Relaxed structures: Cr2SbP2

In Cr2SbP2, every Cr atom was replaced by Ti, Mn or W. Each began in the structure of Cr2SbP2, and the atoms and the lattice relaxed within its symmetry.

W2SbP2 (P63/mmc), held on the lattice of Cr2SbP2, relaxed in rev-vdW-DF2 (VASP):
{"group": "P6_3/mmc", "cell": {"a": 3.093, "c": 17.899}, "sites": [["P", "4f", "1/3", "2/3", 0.5466], ["Sb", "2c", "1/3", "2/3", 0.25], ["W", "4e", 0, 0, 0.1367]]}
